Crystal record: C12H14N4O6Cd (P-1)

C12H14N4O6Cd was modelled from C12H14N4O6Zn (P-1) by replacing Zn by Cd.

The geometry is from r2SCAN+D3(BJ) (our DFT code, 500 eV cutoff) under symmetry constraints. Single-point runs followed with G0W0@HSE06 (VASP).

Computing times, on virtual CPUs of a shared AMD EPYC server
Method | k-points | One run
r2SCAN+D3(BJ) (our DFT code) | 5×4×2 | 1.9 min on 1 CPU
r2SCAN+D3(BJ) (VASP) | 5×4×2 | not given
r2SCAN (our DFT code) | 5×4×2 | 50 s on 1 CPU
DD-r2SCANH (our DFT code) | 3×2×1 | 84 s on 1 CPU
HSE06+D3(BJ) (our DFT code) | 4×3×2 | 80 s on 2 CPUs
G0W0@HSE06 (VASP) | 3×2×1 | not given
evGW0@r2SCAN (VASP) | 3×2×1 | not given
One run is the wall time to compute the 37-atom cell from scratch, at fixed geometry with those k-points, plus any analysis of its bands, orbitals and charges, which differs between methods. One run of DD-r2SCANH (our DFT code) leaves out the run for its permittivity. Semilocal runs correct the energies, forces and stresses of HSE06+D3(BJ) (our DFT code) for a coarse k-mesh, and a single run's time leaves them out.

The G0W0@HSE06 k-mesh misses a band edge, which was reached by a step of 0.24 eV along the r2SCAN+D3(BJ) bands. The formation energy's elemental references include diamond-cubic C.

Property | r2SCAN+D3(BJ) | G0W0@HSE06
Band gap (eV) | 2.79 | 5.72
Formation energy (eV/atom) | −0.445 | n/a
Volume per atom (Å³) | 9.61 | n/a

In r2SCAN+D3(BJ) the gap is indirect; the conduction edge is mainly N p and C p. The self-consistent evGW0@r2SCAN in the program VASP gives a band gap of 5.65 eV. The machine-learned potential MACE-MPA-0+D3(BJ) has no result, as it relaxes the parent to another structure.

At 0 K, rVV10 in our DFT code finds no imaginary vibration at the zone centre.

data_C12H14N4O6Cd
_symmetry_space_group_name_H-M 'P-1'
_symmetry_Int_Tables_number 2
_cell_length_a 4.926
_cell_length_b 6.364
_cell_length_c 12.624
_cell_angle_alpha 75.75
_cell_angle_beta 79.19
_cell_angle_gamma 68.86
loop_
_atom_site_label
_atom_site_fract_x
_atom_site_fract_y
_atom_site_fract_z
H1 0.3101 0.0467 0.7037
H2 0.4474 0.2672 0.0278
H3 0.4785 0.0089 0.1284
H4 0.7646 0.0255 0.0232
H5 0.0202 0.6012 0.1311
H6 0.3876 0.6684 0.3828
H7 0.4182 0.3091 0.53
C1 0.7668 0.0968 0.2582
C2 0.0131 0.6538 0.724
C3 0.7294 0.2066 0.1489
C4 0.5949 0.1228 0.0788
C5 0.0559 0.5433 0.8323
C6 0.1457 0.417 0.3453
N1 0.8941 0.1669 0.3201
N2 0.8177 0.3878 0.1046
O1 0.5692 0.2285 0.5801
O2 0.1793 0.3022 0.4422
O3 0.2374 0.5802 0.3015
Cd1 0 0 0.5